Relaxed structures: ZnGeO3

The amount of Nb in ZnGeO3 was varied, by putting it in place of one Ge atom in cells of 70, 40 and 20 atoms. In each cell the atoms and the lattice relaxed.

ZnGeO3 (R-3), relaxed in PBEsol+U (Quantum ESPRESSO):
{"group": "R-3", "cell": {"a": 4.985, "c": 13.852}, "sites": [["Ge", "6c", 0, 0, 0.344], ["O", "18f", 0.0159, 0.3775, 0.9232], ["Zn", "6c", 0, 0, 0.1327]]}

ZnGeO3 (R-3), relaxed in B3LYP (our DFT code):
{"group": "R-3", "cell": {"a": 5.009, "c": 14.069}, "sites": [["Ge", "6c", 0, 0, 0.3433], ["O", "18f", 0.0143, 0.638, 0.9248], ["Zn", "6c", 0, 0, 0.1305]]}

ZnGeO3 (R-3), relaxed in WC (SIESTA):
{"group": "R-3", "cell": {"a": 5.024, "c": 13.751}, "sites": [["Ge", "6c", 0, 0, 0.3462], ["O", "18f", 0.0189, 0.3792, 0.9215], ["Zn", "6c", 0, 0, 0.1324]]}

Nb substituting for Ge in ZnGeO3 (R-3), 7.14% Nb, spin-polarized, relaxed in r2SCAN (our DFT code):
{"group": "R3", "cell": {"a": 13.221, "c": 13.846}, "sites": [["Ge", "3a", 0, 0, 0.6547], ["Ge", "9b", 0.0459, 0.2358, 0.0108], ["Ge", "9b", 0.0495, 0.2464, 0.3217], ["Ge", "9b", 0.1426, 0.7125, 0.3432], ["Ge", "9b", 0.1428, 0.7136, 0.6569], ["Nb", "3a", 0, 0, 0.3494], ["O", "9b", 0.0052, 0.3478, 0.5895], ["O", "9b", 0.0147, 0.6813, 0.7432], ["O", "9b", 0.0318, 0.5575, 0.9229], ["O", "9b", 0.0341, 0.906, 0.7417], ["O", "9b", 0.046, 0.5855, 0.2576], ["O", "9b", 0.0473, 0.8904, 0.0774], ["O", "9b", 0.0627, 0.5707, 0.5909], ["O", "9b", 0.0708, 0.9144, 0.4137], ["O", "9b", 0.1259, 0.3787, 0.0754], ["O", "9b", 0.1351, 0.0304, 0.256], ["O", "9b", 0.1423, 0.0635, 0.588], ["O", "9b", 0.1447, 0.3732, 0.4065], ["O", "9b", 0.1557, 0.0478, 0.9248], ["O", "9b", 0.1587, 0.3955, 0.7434], ["Zn", "3a", 0, 0, 0.1322], ["Zn", "3a", 0, 0, 0.8668], ["Zn", "9b", 0.049, 0.2385, 0.7994], ["Zn", "9b", 0.05, 0.2369, 0.534], ["Zn", "9b", 0.1415, 0.7179, 0.1335], ["Zn", "9b", 0.1438, 0.7162, 0.8682]]}

Nb substituting for Ge in ZnGeO3 (R-3), 7.14% Nb, spin-polarized, relaxed in PBEsol (our DFT code):
{"group": "R3", "cell": {"a": 13.266, "c": 13.852}, "sites": [["Ge", "3a", 0, 0, 0.6549], ["Ge", "9b", 0.0462, 0.2361, 0.0107], ["Ge", "9b", 0.0488, 0.2455, 0.3212], ["Ge", "9b", 0.1426, 0.7136, 0.6563], ["Ge", "9b", 0.1427, 0.713, 0.3438], ["Nb", "3a", 0, 0, 0.3503], ["O", "9b", 0.0049, 0.3483, 0.5886], ["O", "9b", 0.0148, 0.681, 0.7436], ["O", "9b", 0.0328, 0.5583, 0.9229], ["O", "9b", 0.0339, 0.906, 0.7425], ["O", "9b", 0.0471, 0.89, 0.0779], ["O", "9b", 0.0471, 0.5863, 0.2566], ["O", "9b", 0.0621, 0.5702, 0.5902], ["O", "9b", 0.0674, 0.9155, 0.414], ["O", "9b", 0.1268, 0.3802, 0.0758], ["O", "9b", 0.1321, 0.0302, 0.2559], ["O", "9b", 0.1432, 0.0631, 0.588], ["O", "9b", 0.1435, 0.3708, 0.408], ["O", "9b", 0.1559, 0.0475, 0.924], ["O", "9b", 0.1586, 0.3951, 0.7438], ["Zn", "3a", 0, 0, 0.1292], ["Zn", "3a", 0, 0, 0.8676], ["Zn", "9b", 0.0488, 0.2381, 0.7984], ["Zn", "9b", 0.05, 0.2378, 0.5351], ["Zn", "9b", 0.141, 0.7183, 0.1341], ["Zn", "9b", 0.1444, 0.7165, 0.868]]}

Nb substituting for Ge in ZnGeO3 (R-3), 7.14% Nb, spin-polarized, relaxed in r2SCAN+D3(BJ) (our DFT code):
{"group": "R3", "cell": {"a": 13.189, "c": 13.784}, "sites": [["Ge", "3a", 0, 0, 0.6545], ["Ge", "9b", 0.046, 0.2358, 0.011], ["Ge", "9b", 0.0495, 0.2463, 0.3216], ["Ge", "9b", 0.1426, 0.7126, 0.3434], ["Ge", "9b", 0.1428, 0.7136, 0.6567], ["Nb", "3a", 0, 0, 0.3497], ["O", "9b", 0.0052, 0.3479, 0.5893], ["O", "9b", 0.0148, 0.6814, 0.7434], ["O", "9b", 0.0318, 0.5576, 0.9227], ["O", "9b", 0.0342, 0.906, 0.7419], ["O", "9b", 0.0461, 0.5855, 0.2574], ["O", "9b", 0.0472, 0.8904, 0.0777], ["O", "9b", 0.0626, 0.5706, 0.5907], ["O", "9b", 0.0706, 0.9141, 0.4137], ["O", "9b", 0.126, 0.3789, 0.0757], ["O", "9b", 0.135, 0.0303, 0.2557], ["O", "9b", 0.1424, 0.0635, 0.5877], ["O", "9b", 0.1446, 0.3732, 0.4067], ["O", "9b", 0.1557, 0.0477, 0.9246], ["O", "9b", 0.1586, 0.3954, 0.7436], ["Zn", "3a", 0, 0, 0.1327], ["Zn", "3a", 0, 0, 0.8664], ["Zn", "9b", 0.0491, 0.2385, 0.7998], ["Zn", "9b", 0.05, 0.2371, 0.5339], ["Zn", "9b", 0.1414, 0.7178, 0.1338], ["Zn", "9b", 0.1438, 0.7161, 0.8679]]}

Nb substituting for Ge in ZnGeO3 (R-3), 7.14% Nb, spin-polarized, relaxed in B3LYP (our DFT code):
{"group": "R3", "cell": {"a": 13.329, "c": 14.055}, "sites": [["Ge", "3a", 0, 0, 0.6553], ["Ge", "9b", 0.0457, 0.2357, 0.0103], ["Ge", "9b", 0.0496, 0.2465, 0.3222], ["Ge", "9b", 0.1426, 0.7124, 0.3427], ["Ge", "9b", 0.1428, 0.7135, 0.6574], ["Nb", "3a", 0, 0, 0.3481], ["O", "9b", 0.0001, 0.6521, 0.4089], ["O", "9b", 0.0052, 0.3471, 0.5906], ["O", "9b", 0.0316, 0.5573, 0.9236], ["O", "9b", 0.0341, 0.9057, 0.7409], ["O", "9b", 0.0456, 0.5852, 0.2591], ["O", "9b", 0.0477, 0.8908, 0.0763], ["O", "9b", 0.0632, 0.571, 0.5918], ["O", "9b", 0.0719, 0.9149, 0.4134], ["O", "9b", 0.1254, 0.3776, 0.0743], ["O", "9b", 0.1365, 0.0307, 0.2575], ["O", "9b", 0.1418, 0.0636, 0.5892], ["O", "9b", 0.1452, 0.3738, 0.4051], ["O", "9b", 0.1559, 0.0482, 0.926], ["O", "9b", 0.1588, 0.3959, 0.7426], ["Zn", "3a", 0, 0, 0.1293], ["Zn", "3a", 0, 0, 0.8689], ["Zn", "9b", 0.0489, 0.2387, 0.7972], ["Zn", "9b", 0.0503, 0.2358, 0.5351], ["Zn", "9b", 0.1416, 0.7178, 0.1315], ["Zn", "9b", 0.1439, 0.7165, 0.8705]]}

Nb substituting for Ge in ZnGeO3 (R-3), 7.14% Nb, spin-polarized, relaxed in HSE06 (our DFT code):
{"group": "R3", "cell": {"a": 13.205, "c": 13.89}, "sites": [["Ge", "3a", 0, 0, 0.3448], ["Ge", "9b", 0.0458, 0.8092, 0.3239], ["Ge", "9b", 0.0469, 0.8095, 0.0092], ["Ge", "9b", 0.1365, 0.4203, 0.3443], ["Ge", "9b", 0.1434, 0.4309, 0.6563], ["Nb", "3a", 0, 0, 0.652], ["O", "9b", 0.0142, 0.3385, 0.7431], ["O", "9b", 0.0149, 0.6814, 0.924], ["O", "9b", 0.0301, 0.1358, 0.7435], ["O", "9b", 0.0403, 0.4784, 0.9277], ["O", "9b", 0.0448, 0.4588, 0.2586], ["O", "9b", 0.0481, 0.156, 0.0745], ["O", "9b", 0.0626, 0.4922, 0.5904], ["O", "9b", 0.0639, 0.142, 0.4114], ["O", "9b", 0.1269, 0.7479, 0.0749], ["O", "9b", 0.1281, 0.0942, 0.2588], ["O", "9b", 0.141, 0.7762, 0.4099], ["O", "9b", 0.157, 0.0852, 0.5866], ["O", "9b", 0.1571, 0.1096, 0.9233], ["O", "9b", 0.1589, 0.7624, 0.7419], ["Zn", "3a", 0, 0, 0.1329], ["Zn", "3a", 0, 0, 0.8682], ["Zn", "9b", 0.0495, 0.8104, 0.798], ["Zn", "9b", 0.051, 0.8084, 0.5336], ["Zn", "9b", 0.1437, 0.4279, 0.8675], ["Zn", "9b", 0.1471, 0.4304, 0.1325]]}

Nb substituting for Ge in ZnGeO3 (R-3), 12.5% Nb, spin-polarized, relaxed in r2SCAN (our DFT code):
{"group": "R3", "cell": {"a": 10.039, "c": 13.837}, "sites": [["Ge", "3a", 0, 0, 0.3452], ["Ge", "9b", 0.1662, 0.3343, 0.9896], ["Ge", "9b", 0.1704, 0.8277, 0.6778], ["Nb", "3a", 0, 0, 0.6506], ["O", "9b", 0.0072, 0.3189, 0.0757], ["O", "9b", 0.0114, 0.8233, 0.0778], ["O", "9b", 0.02, 0.8488, 0.7441], ["O", "9b", 0.0204, 0.6717, 0.5919], ["O", "9b", 0.0291, 0.1908, 0.5856], ["O", "9b", 0.1561, 0.4846, 0.5917], ["O", "9b", 0.1584, 0.0139, 0.2579], ["O", "9b", 0.1743, 0.1514, 0.4105], ["Zn", "3a", 0, 0, 0.1335], ["Zn", "3a", 0, 0, 0.8662], ["Zn", "9b", 0.0007, 0.5001, 0.1322], ["Zn", "9b", 0.0044, 0.5033, 0.8666]]}

Nb substituting for Ge in ZnGeO3 (R-3), 12.5% Nb, spin-polarized, relaxed in PBEsol (our DFT code):
{"group": "R3", "cell": {"a": 10.074, "c": 13.857}, "sites": [["Ge", "3a", 0, 0, 0.3454], ["Ge", "9b", 0.1666, 0.3348, 0.9893], ["Ge", "9b", 0.1702, 0.8279, 0.6787], ["Nb", "3a", 0, 0, 0.6498], ["O", "9b", 0.0076, 0.3202, 0.0762], ["O", "9b", 0.012, 0.8237, 0.0783], ["O", "9b", 0.0197, 0.8523, 0.7444], ["O", "9b", 0.0215, 0.6737, 0.5911], ["O", "9b", 0.0261, 0.1851, 0.5857], ["O", "9b", 0.1551, 0.4823, 0.5907], ["O", "9b", 0.158, 0.0135, 0.2571], ["O", "9b", 0.1749, 0.1529, 0.411], ["Zn", "3a", 0, 0, 0.1337], ["Zn", "3a", 0, 0, 0.8692], ["Zn", "9b", 0.005, 0.5043, 0.8665], ["Zn", "9b", 0.1668, 0.8326, 0.4649]]}

Nb substituting for Ge in ZnGeO3 (R-3), 12.5% Nb, spin-polarized, relaxed in r2SCAN+D3(BJ) (our DFT code):
{"group": "R3", "cell": {"a": 10.014, "c": 13.776}, "sites": [["Ge", "3a", 0, 0, 0.3453], ["Ge", "9b", 0.1662, 0.3343, 0.9895], ["Ge", "9b", 0.1706, 0.8279, 0.678], ["Nb", "3a", 0, 0, 0.6502], ["O", "9b", 0.0074, 0.319, 0.0759], ["O", "9b", 0.0114, 0.8233, 0.078], ["O", "9b", 0.0202, 0.8491, 0.7444], ["O", "9b", 0.0205, 0.672, 0.5917], ["O", "9b", 0.0288, 0.1909, 0.5855], ["O", "9b", 0.1561, 0.4847, 0.5915], ["O", "9b", 0.1584, 0.0139, 0.2577], ["O", "9b", 0.1743, 0.1515, 0.4108], ["Zn", "3a", 0, 0, 0.1339], ["Zn", "3a", 0, 0, 0.8656], ["Zn", "9b", 0.0003, 0.5, 0.1322], ["Zn", "9b", 0.0044, 0.5034, 0.8664]]}

Nb substituting for Ge in ZnGeO3 (R-3), 12.5% Nb, spin-polarized, relaxed in B3LYP (our DFT code):
{"group": "R3", "cell": {"a": 10.117, "c": 14.037}, "sites": [["Ge", "3a", 0, 0, 0.3444], ["Ge", "9b", 0.1658, 0.3342, 0.9901], ["Ge", "9b", 0.1698, 0.8275, 0.6772], ["Nb", "3a", 0, 0, 0.6525], ["O", "9b", 0.0066, 0.3183, 0.0745], ["O", "9b", 0.0111, 0.8231, 0.0769], ["O", "9b", 0.0191, 0.8464, 0.7428], ["O", "9b", 0.0196, 0.6702, 0.5929], ["O", "9b", 0.0306, 0.1919, 0.5859], ["O", "9b", 0.1562, 0.4851, 0.593], ["O", "9b", 0.1587, 0.0139, 0.2588], ["O", "9b", 0.1738, 0.1502, 0.4093], ["Zn", "3a", 0, 0, 0.131], ["Zn", "3a", 0, 0, 0.8686], ["Zn", "9b", 0.003, 0.5011, 0.1311], ["Zn", "9b", 0.0041, 0.5027, 0.8687]]}

Nb substituting for Ge in ZnGeO3 (R-3), 12.5% Nb, spin-polarized, relaxed in HSE06 (our DFT code):
{"group": "R3", "cell": {"a": 10.023, "c": 13.876}, "sites": [["Ge", "3a", 0, 0, 0.3445], ["Ge", "9b", 0.1659, 0.3342, 0.9901], ["Ge", "9b", 0.1702, 0.8277, 0.6771], ["Nb", "3a", 0, 0, 0.6522], ["O", "9b", 0.0069, 0.3182, 0.0749], ["O", "9b", 0.0112, 0.8229, 0.0772], ["O", "9b", 0.0201, 0.6709, 0.5926], ["O", "9b", 0.0202, 0.8477, 0.7436], ["O", "9b", 0.0306, 0.1921, 0.5858], ["O", "9b", 0.1561, 0.485, 0.5925], ["O", "9b", 0.1585, 0.0141, 0.2584], ["O", "9b", 0.1741, 0.1504, 0.4099], ["Zn", "3a", 0, 0, 0.1329], ["Zn", "3a", 0, 0, 0.8663], ["Zn", "9b", 0.0018, 0.5006, 0.1321], ["Zn", "9b", 0.0038, 0.5027, 0.8671]]}

Nb substituting for Ge in ZnGeO3 (R-3), 25% Nb, spin-polarized, relaxed in r2SCAN (our DFT code):
20
Lattice="-5.0708 0 0 2.5354 -4.3915 0 0 2.9276 9.2101" pbc="T T T"
Ge -2.535 -1.464 0.216
O 1.604 -2.794 1.102
O -0.918 -1.605 1.102
O -3.221 0.007 1.102
Zn 0 0 1.863
Zn 0 -2.928 2.789
O -1.864 -2.998 3.563
O 0.871 -1.278 3.563
O -1.542 -0.116 3.563
Ge -2.535 -1.464 4.439
Ge 0 0 4.759
O -0.996 -1.335 5.654
O -3.416 -0.195 5.654
O -0.658 1.53 5.654
Zn -2.535 1.464 6.432
Zn -2.535 -1.464 7.294
O 0.726 -1.639 8.127
O -1.783 0.19 8.127
O -4.015 1.448 8.127
Nb 0 0 8.974

Nb substituting for Ge in ZnGeO3 (R-3), 25% Nb, spin-polarized, relaxed in PBEsol (our DFT code):
20
Lattice="-5.0874 0 0 2.5437 -4.4058 0 0 2.9372 9.2217" pbc="T T T"
Ge -2.544 -1.469 0.247
O 1.581 -2.831 1.099
O -0.882 -1.621 1.099
O -3.242 0.047 1.099
Zn 0 0 1.875
Zn 0 -2.937 2.816
O -1.87 -3.012 3.563
O 0.87 -1.281 3.563
O -1.544 -0.114 3.563
Ge -2.544 -1.469 4.445
Ge 0 0 4.771
O -1.001 -1.348 5.676
O -3.42 -0.193 5.676
O -0.667 1.541 5.676
Zn -2.544 1.469 6.415
Zn -2.544 -1.469 7.303
O 0.715 -1.603 8.121
O -1.745 0.182 8.121
O -4.057 1.421 8.121
Nb 0 0 8.972

Nb substituting for Ge in ZnGeO3 (R-3), 25% Nb, spin-polarized, relaxed in PBEsol+U (Quantum ESPRESSO):
20
Lattice="-5.089 0 0 2.5445 -4.4072 0 0 2.9382 9.2322" pbc="T T T"
Ge -2.545 -1.469 0.238
O 1.58 -2.827 1.097
O -0.887 -1.625 1.097
O -3.238 0.045 1.097
Zn 0 0 1.881
Zn 0 -2.938 2.812
O -1.874 -3.012 3.567
O 0.873 -1.278 3.567
O -1.543 -0.117 3.567
Ge -2.545 -1.469 4.45
Ge 0 0 4.775
O -1.002 -1.344 5.678
O -3.424 -0.196 5.678
O -0.663 1.54 5.678
Zn -2.545 1.469 6.433
Zn -2.545 -1.469 7.309
O 0.716 -1.61 8.137
O -1.752 0.185 8.137
O -4.053 1.425 8.137
Nb 0 0 8.986

Nb substituting for Ge in ZnGeO3 (R-3), 25% Nb, spin-polarized, relaxed in r2SCAN+D3(BJ) (our DFT code):
20
Lattice="-5.0582 0 0 2.5291 -4.3806 0 0 2.9204 9.1646" pbc="T T T"
Ge -2.529 -1.46 0.216
O 1.599 -2.786 1.101
O -0.916 -1.602 1.101
O -3.213 0.008 1.101
Zn 0 0 1.856
Zn 0 -2.92 2.767
O -1.858 -2.991 3.543
O 0.868 -1.276 3.543
O -1.539 -0.114 3.543
Ge -2.529 -1.46 4.413
Ge 0 0 4.737
O -0.994 -1.332 5.629
O -3.408 -0.194 5.629
O -0.657 1.526 5.629
Zn -2.529 1.46 6.399
Zn -2.529 -1.46 7.256
O 0.727 -1.639 8.086
O -1.783 0.19 8.086
O -4.002 1.449 8.086
Nb 0 0 8.925

Nb substituting for Ge in ZnGeO3 (R-3), 25% Nb, spin-polarized, relaxed in B3LYP (our DFT code):
20
Lattice="-5.1069 0 0 2.5534 -4.4227 0 0 2.9485 9.3425" pbc="T T T"
Ge -2.553 -1.474 0.195
O 1.633 -2.807 1.099
O -0.939 -1.605 1.099
O -3.247 -0.01 1.099
Zn 0 0 1.852
Zn 0 -2.948 2.867
O -1.879 -3.014 3.627
O 0.883 -1.288 3.627
O -1.557 -0.12 3.627
Ge -2.553 -1.474 4.515
Ge 0 0 4.823
O -1 -1.342 5.716
O -3.444 -0.195 5.716
O -0.663 1.537 5.716
Zn -2.553 1.474 6.539
Zn -2.553 -1.474 7.436
O 0.728 -1.653 8.248
O -1.795 0.196 8.248
O -4.039 1.457 8.248
Nb 0 0 9.128

Nb substituting for Ge in ZnGeO3 (R-3), 25% Nb, spin-polarized, relaxed in HSE06 (our DFT code):
20
Lattice="-5.0611 0 0 2.5305 -4.383 0 0 2.922 9.2377" pbc="T T T"
Ge -2.531 -1.461 0.191
O 1.61 -2.779 1.097
O -0.929 -1.599 1.097
O -3.212 -0.005 1.097
Zn 0 0 1.855
Zn 0 -2.922 2.803
O -1.864 -2.99 3.582
O 0.873 -1.274 3.582
O -1.54 -0.12 3.582
Ge -2.531 -1.461 4.462
Ge 0 0 4.766
O -0.994 -1.329 5.659
O -3.413 -0.197 5.659
O -0.653 1.525 5.659
Zn -2.531 1.461 6.464
Zn -2.531 -1.461 7.328
O 0.721 -1.64 8.156
O -1.781 0.195 8.156
O -4.002 1.444 8.156
Nb 0 0 9.025

Nb substituting for Ge in ZnGeO3 (R-3), 25% Nb, spin-polarized, relaxed in WC (SIESTA):
20
Lattice="-5.1282 0 0 2.5641 -4.4411 0 0 2.9608 9.181" pbc="T T T"
Ge -2.564 -1.48 0.32
O 1.553 -2.875 1.112
O -0.851 -1.658 1.112
O -3.267 0.092 1.112
Zn 0 0 1.878
Zn 0 -2.961 2.799
O -1.891 -3.049 3.52
O 0.869 -1.279 3.52
O -1.543 -0.113 3.52
Ge -2.564 -1.48 4.391
Ge 0 0 4.78
O -1.018 -1.368 5.665
O -3.434 -0.198 5.665
O -0.676 1.566 5.665
Zn -2.564 1.48 6.421
Zn -2.564 -1.48 7.261
O 0.714 -1.607 8.061
O -1.749 0.186 8.061
O -4.093 1.422 8.061
Nb 0 0 8.887
